Relaxed structures: BAs

One point defect at a time was put into BAs: B vacancy; As vacancy; Li interstitial. The perfect cell has 54 atoms. Its lattice was held, and the atoms relaxed.

A neutral B vacancy in BAs (F-43m), 54-atom cell, spin-polarized, relaxed in PBE:
{"group": "F-43m", "cell": {"a": 14.428}, "sites": [["As", "4a", 0, 0, 0], ["As", "16e", 0.1667, 0.1667, 0.3333], ["As", "16e", 0.1677, 0.1677, 0.6677], ["As", "24f", 0, 0, 0.3337], ["As", "48h", 0.0002, 0.1667, 0.8333], ["B", "16e", 0.0833, 0.0833, 0.4167], ["B", "16e", 0.0834, 0.0834, 0.0834], ["B", "24g", 0.0832, 0.25, 0.25], ["B", "48h", 0.084, 0.084, 0.7498]]}

A neutral As vacancy in BAs (F-43m), 54-atom cell, spin-polarized, relaxed in PBE:
{"group": "F-43m", "cell": {"a": 14.428}, "sites": [["As", "16e", 0.0833, 0.0833, 0.9167], ["As", "16e", 0.0834, 0.0834, 0.5834], ["As", "24g", 0.0833, 0.25, 0.75], ["As", "48h", 0.0844, 0.0844, 0.2495], ["B", "4a", 0, 0, 0], ["B", "16e", 0.1614, 0.1614, 0.3386], ["B", "16e", 0.1667, 0.1667, 0.6667], ["B", "24f", 0, 0, 0.3332], ["B", "48h", 0, 0.1668, 0.8332]]}

A neutral Li interstitial in BAs (F-43m), 54-atom cell, relaxed in PBE:
{"group": "F-43m", "cell": {"a": 14.428}, "sites": [["As", "4b", 0, 0, 0.5], ["As", "16e", 0.1668, 0.1668, 0.1668], ["As", "16e", 0.1674, 0.1674, 0.8326], ["As", "24f", 0, 0, 0.1705], ["As", "48h", 0.0001, 0.1666, 0.6666], ["B", "4c", 0.25, 0.25, 0.25], ["B", "16e", 0.0832, 0.0832, 0.5832], ["B", "16e", 0.085, 0.085, 0.915], ["B", "24g", 0.0829, 0.25, 0.75], ["B", "48h", 0.084, 0.084, 0.2507], ["Li", "4a", 0, 0, 0]]}
